Relaxed structures: Sc2Pt4AlSi

Films of Sc2Pt4AlSi with (010) faces were cut to different thicknesses. Each has the bulk's composition, and bare surfaces. Indices refer to the conventional cell of the ordered crystal (Amm2). The in-plane lattice was held at the bulk's, and all atoms relaxed.

Sc2Pt4AlSi (Amm2), relaxed in PBEsol:
{"group": "Amm2", "cell": {"a": 7.092, "b": 3.546, "c": 10.087}, "sites": [["Al", "2a", 0, 0, 0.2812], ["Pt", "4c", 0.2059, 0, 0.68], ["Pt", "4c", 0.3019, 0, 0.4111], ["Sc", "2a", 0, 0, 0.0027], ["Sc", "2b", 0.5, 0, 0.0913], ["Si", "2b", 0.5, 0, 0.8111]]}

The (010) surface of Sc2Pt4AlSi (Amm2), 3.5 Å film, relaxed in r2SCAN:
16
Lattice="10.1931 0 0 0 7.1118 0 0 0 14.7667" pbc="T T F"
Al 1.912 0 5.753
Sc 4.421 3.556 6.327
Pt 0.667 2.03 6.619
Pt 0.667 5.082 6.619
Sc 5.457 0 6.657
Si 7.205 3.556 6.892
Pt 3.247 1.461 7.289
Pt 3.247 5.65 7.289
Pt 8.344 1.461 7.478
Pt 8.344 5.65 7.478
Si 2.109 3.556 7.875
Sc 0.36 0 8.11
Pt 5.764 2.03 8.148
Pt 5.764 5.082 8.148
Sc 9.517 3.556 8.439
Al 7.009 0 9.013

The (010) surface of Sc2Pt4AlSi (Amm2), 3.5 Å film, relaxed in PBEsol:
16
Lattice="10.0868 0 0 0 7.0923 0 0 0 14.7667" pbc="T T F"
Al 1.9 0 5.763
Sc 4.335 3.546 6.353
Pt 0.669 2.05 6.626
Pt 0.669 5.042 6.626
Sc 5.417 0 6.67
Si 7.133 3.546 6.83
Pt 3.21 1.438 7.355
Pt 8.254 1.438 7.411
Pt 3.21 5.654 7.355
Pt 8.254 5.654 7.411
Si 2.089 3.546 7.937
Sc 0.374 0 8.097
Pt 5.713 2.05 8.141
Pt 5.713 5.042 8.141
Sc 9.378 3.546 8.413
Al 6.944 0 9.004

The (010) surface of Sc2Pt4AlSi (Amm2), 5.3 Å film, relaxed in r2SCAN:
24
Lattice="10.1931 0 0 0 7.1118 0 0 0 16.5333" pbc="T T F"
Al 2.244 0 6.294
Si 6.97 3.556 6.389
Pt 8.377 1.601 6.557
Pt 0.863 2.053 6.626
Pt 0.863 5.059 6.626
Pt 8.377 5.511 6.557
Sc 5.157 0 6.703
Sc 4.113 3.556 6.679
Sc 0.129 0 8.267
Al 7.528 0 8.267
Pt 3.284 1.449 8.267
Pt 5.986 2.126 8.267
Si 1.792 3.556 8.267
Sc 9.13 3.556 8.267
Pt 5.986 4.986 8.267
Pt 3.284 5.663 8.267
Sc 5.157 0 9.83
Pt 0.863 2.053 9.907
Sc 4.113 3.556 9.854
Pt 0.863 5.059 9.907
Pt 8.377 1.601 9.976
Pt 8.377 5.511 9.976
Si 6.97 3.556 10.144
Al 2.244 0 10.239

The (010) surface of Sc2Pt4AlSi (Amm2), 5.3 Å film, relaxed in PBEsol:
24
Lattice="10.0868 0 0 0 7.0923 0 0 0 16.5333" pbc="T T F"
Al 2.208 0 6.287
Si 6.912 3.546 6.393
Pt 8.289 1.572 6.563
Pt 0.855 2.067 6.633
Pt 0.855 5.025 6.633
Pt 8.289 5.52 6.563
Sc 5.115 0 6.701
Sc 4.054 3.546 6.678
Sc 0.128 0 8.267
Al 7.437 0 8.267
Pt 3.252 1.436 8.267
Pt 5.923 2.125 8.267
Si 1.79 3.546 8.267
Sc 9.033 3.546 8.267
Pt 5.923 4.967 8.267
Pt 3.252 5.657 8.267
Sc 5.115 0 9.832
Pt 0.855 2.067 9.9
Sc 4.054 3.546 9.855
Pt 0.855 5.025 9.9
Pt 8.289 1.572 9.97
Pt 8.289 5.52 9.97
Si 6.912 3.546 10.14
Al 2.208 0 10.246

The (010) surface of Sc2Pt4AlSi (Amm2), 7.1 Å film, relaxed in r2SCAN:
32
Lattice="10.1931 0 0 0 7.1118 0 0 0 18.3" pbc="T T F"
Al 2.108 0 6.224
Si 7.103 3.556 6.4
Pt 0.72 1.99 6.625
Sc 4.384 3.556 6.611
Pt 0.72 5.122 6.625
Sc 5.357 0 6.743
Pt 8.283 1.479 6.672
Pt 8.283 5.632 6.672
Pt 3.296 1.483 7.879
Pt 3.296 5.629 7.879
Si 1.855 3.556 8.017
Sc 0.003 0 8.254
Pt 6.04 2.143 8.355
Sc 9.075 3.556 8.364
Pt 6.04 4.969 8.355
Al 7.47 0 8.499
Al 2.374 0 9.8
Pt 0.943 2.143 9.945
Sc 3.978 3.556 9.936
Pt 0.943 4.969 9.945
Sc 5.099 0 10.046
Si 6.952 3.556 10.283
Pt 8.392 1.483 10.421
Pt 8.392 5.629 10.421
Sc 0.261 0 11.557
Pt 3.187 1.479 11.628
Pt 3.187 5.632 11.628
Pt 5.817 1.99 11.675
Sc 9.48 3.556 11.689
Pt 5.817 5.122 11.675
Si 2.006 3.556 11.9
Al 7.205 0 12.076

The (010) surface of Sc2Pt4AlSi (Amm2), 7.1 Å film, relaxed in PBEsol:
32
Lattice="10.0868 0 0 0 7.0923 0 0 0 18.3" pbc="T T F"
Al 2.078 0 6.222
Si 7.034 3.546 6.408
Pt 0.713 2.007 6.647
Sc 4.318 3.546 6.614
Pt 0.713 5.086 6.647
Sc 5.315 0 6.733
Pt 8.192 1.458 6.676
Pt 8.192 5.634 6.676
Pt 3.27 1.472 7.899
Pt 3.27 5.62 7.899
Si 1.852 3.546 8.051
Sc 0.002 0 8.251
Pt 5.972 2.14 8.35
Sc 8.984 3.546 8.361
Pt 5.972 4.952 8.35
Al 7.384 0 8.512
Al 2.34 0 9.788
Pt 0.928 2.14 9.95
Sc 3.941 3.546 9.939
Pt 0.928 4.952 9.95
Sc 5.045 0 10.049
Si 6.895 3.546 10.249
Pt 8.313 1.472 10.401
Pt 8.313 5.62 10.401
Sc 0.272 0 11.567
Pt 3.149 1.458 11.624
Pt 3.149 5.634 11.624
Pt 5.757 2.007 11.653
Sc 9.362 3.546 11.686
Pt 5.757 5.086 11.653
Si 1.991 3.546 11.892
Al 7.122 0 12.078

The (010) surface of Sc2Pt4AlSi (Amm2), 8.8 Å film, relaxed in r2SCAN:
40
Lattice="10.1931 0 0 0 7.1118 0 0 0 20.0666" pbc="T T F"
Al 2.142 0 6.258
Si 7.023 3.556 6.367
Pt 8.388 1.618 6.574
Pt 0.812 2.042 6.608
Sc 4.203 3.556 6.643
Pt 0.812 5.07 6.608
Pt 8.388 5.494 6.574
Sc 5.119 0 6.697
Pt 3.244 1.46 8.075
Pt 3.244 5.652 8.075
Al 7.448 0 8.196
Pt 5.992 2.127 8.207
Si 1.856 3.556 8.16
Pt 5.992 4.985 8.207
Sc 0.085 0 8.3
Sc 9.202 3.556 8.306
Al 2.357 0 10.033
Sc 5.143 0 10.033
Pt 8.355 1.457 10.033
Pt 0.983 2.142 10.033
Sc 4.064 3.556 10.033
Si 6.942 3.556 10.033
Pt 0.983 4.969 10.033
Pt 8.355 5.654 10.033
Sc 0.085 0 11.767
Sc 9.202 3.556 11.761
Al 7.448 0 11.871
Pt 5.992 2.127 11.86
Si 1.856 3.556 11.907
Pt 5.992 4.985 11.86
Pt 3.244 1.46 11.991
Pt 3.244 5.652 11.991
Sc 5.119 0 13.37
Sc 4.203 3.556 13.424
Pt 8.388 1.618 13.492
Pt 0.812 2.042 13.458
Pt 0.812 5.07 13.458
Pt 8.388 5.494 13.492
Si 7.023 3.556 13.7
Al 2.142 0 13.808

The (010) surface of Sc2Pt4AlSi (Amm2), 8.8 Å film, relaxed in PBEsol:
40
Lattice="10.0868 0 0 0 7.0923 0 0 0 20.0666" pbc="T T F"
Al 2.123 0 6.251
Si 6.955 3.546 6.369
Pt 8.294 1.584 6.585
Pt 0.81 2.057 6.625
Sc 4.138 3.546 6.646
Pt 0.81 5.035 6.625
Pt 8.294 5.508 6.585
Sc 5.086 0 6.694
Pt 3.217 1.449 8.092
Pt 3.217 5.644 8.092
Al 7.361 0 8.225
Pt 5.928 2.126 8.212
Si 1.845 3.546 8.19
Pt 5.928 4.966 8.212
Sc 0.089 0 8.289
Sc 9.091 3.546 8.298
Al 2.322 0 10.033
Sc 5.084 0 10.033
Pt 8.28 1.46 10.033
Pt 0.96 2.137 10.033
Sc 4.022 3.546 10.033
Si 6.873 3.546 10.033
Pt 0.96 4.955 10.033
Pt 8.28 5.632 10.033
Sc 0.089 0 11.778
Al 7.361 0 11.842
Sc 9.091 3.546 11.768
Pt 5.928 2.126 11.855
Si 1.845 3.546 11.876
Pt 5.928 4.966 11.855
Pt 3.217 1.449 11.974
Pt 3.217 5.644 11.974
Sc 5.086 0 13.373
Pt 0.81 2.057 13.442
Sc 4.138 3.546 13.42
Pt 0.81 5.035 13.442
Pt 8.294 1.584 13.481
Pt 8.294 5.508 13.481
Si 6.955 3.546 13.697
Al 2.123 0 13.815
